Relaxed structures: Na2TiGeO5

In Na2TiGeO5, one Ge atom in 4 was replaced by Ga, In or Sb. All runs used one cell of 36 atoms, in which the atoms and the lattice relaxed.

Na2TiGeO5 (P4/nmm), relaxed in r2SCAN:
{"group": "P4/nmm", "origin": 2, "cell": {"a": 6.643, "c": 5.139}, "sites": [["Ge", "2b", 0.25, 0.75, 0.5], ["Na", "4d", 0, 0, 0], ["O", "2c", 0.25, 0.25, 0.241], ["O", "8i", 0.034, 0.75, 0.3047], ["Ti", "2c", 0.25, 0.25, 0.5728]]}

Na2TiGeO5 (P4/nmm), relaxed in PBEsol:
{"group": "P4/nmm", "origin": 2, "cell": {"a": 6.644, "c": 5.167}, "sites": [["Ge", "2b", 0.25, 0.75, 0.5], ["Na", "4d", 0, 0, 0], ["O", "2c", 0.25, 0.25, 0.243], ["O", "8i", 0.0331, 0.75, 0.3043], ["Ti", "2c", 0.25, 0.25, 0.5726]]}

Na2TiGeO5 (P4/nmm), relaxed in r2SCAN+D3(BJ)-ATM:
{"group": "P4/nmm", "origin": 2, "cell": {"a": 6.629, "c": 5.11}, "sites": [["Ge", "2b", 0.25, 0.75, 0.5], ["Na", "4d", 0, 0, 0], ["O", "2c", 0.25, 0.25, 0.2392], ["O", "8i", 0.034, 0.75, 0.3037], ["Ti", "2c", 0.25, 0.25, 0.573]]}

Na2TiGeO5 (P4/nmm), relaxed in HISS:
{"group": "P4/nmm", "origin": 2, "cell": {"a": 6.614, "c": 5.141}, "sites": [["Ge", "2b", 0.25, 0.75, 0.5], ["Na", "4d", 0, 0, 0], ["O", "2c", 0.25, 0.25, 0.2464], ["O", "8i", 0.034, 0.75, 0.3078], ["Ti", "2c", 0.25, 0.25, 0.5733]]}

Ga substituting for Ge in Na2TiGeO5 (P4/nmm), 1 in 4, spin-polarized, relaxed in r2SCAN:
{"group": "I-42m", "cell": {"a": 9.432, "c": 10.306}, "sites": [["Ga", "2a", 0, 0, 0], ["Ge", "2b", 0, 0, 0.5], ["Ge", "4c", 0, 0.5, 0], ["Na", "16j", 0.0005, 0.2494, 0.7503], ["O", "8i", 0.1078, 0.1078, 0.4026], ["O", "8i", 0.1144, 0.1144, 0.9016], ["O", "8i", 0.2486, 0.2486, 0.1303], ["O", "16j", 0.1064, 0.3914, 0.4027], ["Ti", "8i", 0.2494, 0.2494, 0.9644]]}

Ga substituting for Ge in Na2TiGeO5 (P4/nmm), 1 in 4, spin-polarized, relaxed in PBEsol:
{"group": "I-42m", "cell": {"a": 9.433, "c": 10.36}, "sites": [["Ga", "2a", 0, 0, 0], ["Ge", "2b", 0, 0, 0.5], ["Ge", "4c", 0, 0.5, 0], ["Na", "16j", 0.0002, 0.2493, 0.7508], ["O", "8i", 0.1084, 0.1084, 0.4026], ["O", "8i", 0.1147, 0.1147, 0.9016], ["O", "8i", 0.2479, 0.2479, 0.1295], ["O", "16j", 0.1067, 0.3907, 0.4026], ["Ti", "8i", 0.2489, 0.2489, 0.9647]]}

Ga substituting for Ge in Na2TiGeO5 (P4/nmm), 1 in 4, spin-polarized, relaxed in r2SCAN+D3(BJ)-ATM:
{"group": "I-42m", "cell": {"a": 9.413, "c": 10.248}, "sites": [["Ga", "2a", 0, 0, 0], ["Ge", "2b", 0, 0, 0.5], ["Ge", "4c", 0, 0.5, 0], ["Na", "16j", 0.0006, 0.2494, 0.7503], ["O", "8i", 0.1078, 0.1078, 0.402], ["O", "8i", 0.1144, 0.1144, 0.9012], ["O", "8i", 0.2488, 0.2488, 0.1312], ["O", "16j", 0.1065, 0.3914, 0.4023], ["Ti", "8i", 0.2495, 0.2495, 0.9643]]}

Ga substituting for Ge in Na2TiGeO5 (P4/nmm), 1 in 4, spin-polarized, relaxed in HSE06:
{"group": "I-42m", "cell": {"a": 9.435, "c": 10.374}, "sites": [["Ga", "2a", 0, 0, 0], ["Ge", "2b", 0, 0, 0.5], ["Ge", "4c", 0, 0.5, 0], ["Na", "16j", 0.0033, 0.2502, 0.7483], ["O", "8i", 0.1073, 0.1073, 0.4027], ["O", "8i", 0.1146, 0.1146, 0.9031], ["O", "8i", 0.2482, 0.2482, 0.6273], ["O", "16j", 0.1072, 0.3917, 0.4038], ["Ti", "8i", 0.2484, 0.2484, 0.4642]]}

Ga substituting for Ge in Na2TiGeO5 (P4/nmm), 1 in 4, spin-polarized, relaxed in HISS:
{"group": "I-42m", "cell": {"a": 9.399, "c": 10.305}, "sites": [["Ga", "2a", 0, 0, 0], ["Ge", "2b", 0, 0, 0.5], ["Ge", "4c", 0, 0.5, 0], ["Na", "16j", 0.0042, 0.2504, 0.7476], ["O", "8i", 0.107, 0.107, 0.4031], ["O", "8i", 0.1144, 0.1144, 0.9037], ["O", "8i", 0.2474, 0.2474, 0.6274], ["O", "16j", 0.1071, 0.3917, 0.4044], ["Ti", "8i", 0.2479, 0.2479, 0.464]]}

In substituting for Ge in Na2TiGeO5 (P4/nmm), 1 in 4, spin-polarized, relaxed in r2SCAN:
{"group": "I-42m", "cell": {"a": 9.534, "c": 10.393}, "sites": [["Ge", "2b", 0, 0, 0.5], ["Ge", "4c", 0, 0.5, 0], ["In", "2a", 0, 0, 0], ["Na", "16j", 0.0079, 0.2535, 0.744], ["O", "8i", 0.1064, 0.1064, 0.4024], ["O", "8i", 0.1236, 0.1236, 0.8894], ["O", "8i", 0.2467, 0.2467, 0.1259], ["O", "16j", 0.104, 0.3907, 0.4037], ["Ti", "8i", 0.2477, 0.2477, 0.4614]]}

In substituting for Ge in Na2TiGeO5 (P4/nmm), 1 in 4, spin-polarized, relaxed in PBEsol:
{"group": "I-42m", "cell": {"a": 9.529, "c": 10.449}, "sites": [["Ge", "2b", 0, 0, 0.5], ["Ge", "4c", 0, 0.5, 0], ["In", "2a", 0, 0, 0], ["Na", "16j", 0.0067, 0.2532, 0.7449], ["O", "8i", 0.1071, 0.1071, 0.4025], ["O", "8i", 0.1237, 0.1237, 0.8895], ["O", "8i", 0.2462, 0.2462, 0.1252], ["O", "16j", 0.1045, 0.3901, 0.4036], ["Ti", "8i", 0.248, 0.248, 0.4618]]}

In substituting for Ge in Na2TiGeO5 (P4/nmm), 1 in 4, spin-polarized, relaxed in r2SCAN+D3(BJ)-ATM:
{"group": "I-42m", "cell": {"a": 9.513, "c": 10.334}, "sites": [["Ge", "2b", 0, 0, 0.5], ["Ge", "4c", 0, 0.5, 0], ["In", "2a", 0, 0, 0], ["Na", "16j", 0.0073, 0.2535, 0.7444], ["O", "8i", 0.1065, 0.1065, 0.4019], ["O", "8i", 0.1235, 0.1235, 0.8888], ["O", "8i", 0.2464, 0.2464, 0.1267], ["O", "16j", 0.1042, 0.3908, 0.4033], ["Ti", "8i", 0.2478, 0.2478, 0.4613]]}

Sb substituting for Ge in Na2TiGeO5 (P4/nmm), 1 in 4, spin-polarized, relaxed in r2SCAN:
{"group": "I-42m", "cell": {"a": 9.532, "c": 10.345}, "sites": [["Ge", "2b", 0, 0, 0.5], ["Ge", "4c", 0, 0.5, 0], ["Na", "16j", 0.0082, 0.2552, 0.7437], ["O", "8i", 0.1059, 0.1059, 0.4014], ["O", "8i", 0.1189, 0.1189, 0.8904], ["O", "8i", 0.2488, 0.2488, 0.1248], ["O", "16j", 0.1053, 0.3909, 0.4036], ["Sb", "2a", 0, 0, 0], ["Ti", "8i", 0.2452, 0.2452, 0.4601]]}

Sb substituting for Ge in Na2TiGeO5 (P4/nmm), 1 in 4, spin-polarized, relaxed in PBEsol:
{"group": "I-42m", "cell": {"a": 9.529, "c": 10.408}, "sites": [["Ge", "2b", 0, 0, 0.5], ["Ge", "4c", 0, 0.5, 0], ["Na", "16j", 0.0077, 0.2551, 0.7438], ["O", "8i", 0.1064, 0.1064, 0.4014], ["O", "8i", 0.1191, 0.1191, 0.89], ["O", "8i", 0.2484, 0.2484, 0.1237], ["O", "16j", 0.1058, 0.3904, 0.4034], ["Sb", "2a", 0, 0, 0], ["Ti", "8i", 0.2454, 0.2454, 0.4602]]}

Sb substituting for Ge in Na2TiGeO5 (P4/nmm), 1 in 4, spin-polarized, relaxed in r2SCAN+D3(BJ)-ATM:
{"group": "I-42m", "cell": {"a": 9.513, "c": 10.278}, "sites": [["Ge", "2b", 0, 0, 0.5], ["Ge", "4c", 0, 0.5, 0], ["Na", "16j", 0.0074, 0.2552, 0.7442], ["O", "8i", 0.1059, 0.1059, 0.4009], ["O", "8i", 0.1188, 0.1188, 0.8898], ["O", "8i", 0.2483, 0.2483, 0.1259], ["O", "16j", 0.1054, 0.3909, 0.4031], ["Sb", "2a", 0, 0, 0], ["Ti", "8i", 0.2453, 0.2453, 0.46]]}

Sb substituting for Ge in Na2TiGeO5 (P4/nmm), 1 in 4, spin-polarized, relaxed in HSE06:
{"group": "I-42m", "cell": {"a": 9.528, "c": 10.422}, "sites": [["Ge", "2b", 0, 0, 0.5], ["Ge", "4c", 0, 0.5, 0], ["Na", "16j", 0.0096, 0.2552, 0.7429], ["O", "8i", 0.106, 0.106, 0.4025], ["O", "8i", 0.1189, 0.1189, 0.8915], ["O", "8i", 0.2496, 0.2496, 0.122], ["O", "16j", 0.1052, 0.3906, 0.4044], ["Sb", "2a", 0, 0, 0], ["Ti", "8i", 0.2452, 0.2452, 0.4601]]}

Sb substituting for Ge in Na2TiGeO5 (P4/nmm), 1 in 4, spin-polarized, relaxed in HISS:
{"group": "I-42m", "cell": {"a": 9.492, "c": 10.35}, "sites": [["Ge", "2b", 0, 0, 0.5], ["Ge", "4c", 0, 0.5, 0], ["Na", "16j", 0.0097, 0.2552, 0.743], ["O", "8i", 0.1058, 0.1058, 0.403], ["O", "8i", 0.1188, 0.1188, 0.8923], ["O", "8i", 0.2497, 0.2497, 0.122], ["O", "16j", 0.105, 0.3907, 0.405], ["Sb", "2a", 0, 0, 0], ["Ti", "8i", 0.2452, 0.2452, 0.4598]]}
